Computed properties of LiCo3Fe3Si2Ge2 (R3m)

LiCo3Fe3Si2Ge2 was built from LiCo3Fe3Ge4 (R3m; itself made from LiFe6Ge4 by substitution) by replacing 50% of the Ge by Si in an ordered pattern.

Method
PBE: plane-wave DFT (VASP), gave the structure
PET-OMat-S: machine-learned potential, relaxed for itself
rSCAN: meta-GGA DFT (VASP), at the PBE geometry

Computing times, on virtual CPUs of a shared server
Method | k-points | One run
PBE (VASP) | 8×8×8 | 3.6 min on 6 CPUs
rSCAN (VASP) | 8×8×8 | 58 min on 8 CPUs
PET-OMat-S | n/a | under 1 s on 1 CPU
One run is the wall time to compute the 11-atom cell from scratch, at fixed geometry with those k-points, plus any analysis of its bands, orbitals and charges, which differs between methods.

The density of states is a broadened average over interpolated bands, and can be 20% or more from the value at the Fermi level itself. The spins were started parallel, and another order may lie lower.

Structure
data_LiCo3Fe3Si2Ge2
_symmetry_space_group_name_H-M 'R3m'
_symmetry_Int_Tables_number 160
_cell_length_a 4.947
_cell_length_b 4.947
_cell_length_c 18.842
_cell_angle_alpha 90
_cell_angle_beta 90
_cell_angle_gamma 120
loop_
_atom_site_label
_atom_site_fract_x
_atom_site_fract_y
_atom_site_fract_z
Li1 0 0 0.9946
Fe1 0.1686 0.3372 0.2315
Co1 0.0099 0.5049 0.1041
Si1 0 0 0.8666
Ge1 0 0 0.6722
Si2 0 0 0.3354
Ge2 0 0 0.1246

Properties
Property | PBE | PET-OMat-S | rSCAN
Formation energy (eV/atom) | −0.286 | −0.273 | n/a
Spin moment per atom (μB) | 0.53 | n/a | 0.67
Volume per atom (Å³) | 12.10 | 12.06 | n/a
Bulk modulus (GPa) | n/a | 158 | n/a
Density of states within 0.4 eV of E_F (states/eV per atom) | 0.78 | n/a | 0.60

It has no band gap in PBE, and the states at the Fermi level are mainly Co d and Fe d.

Stability
At 0 K, PET-OMat-S finds no imaginary vibration in a supercell of 44 atoms. Its PBE energy of mixing from LiCo3Fe3Ge4 and LiCo3Fe3Si4 in the R3m structure is +7 meV/atom.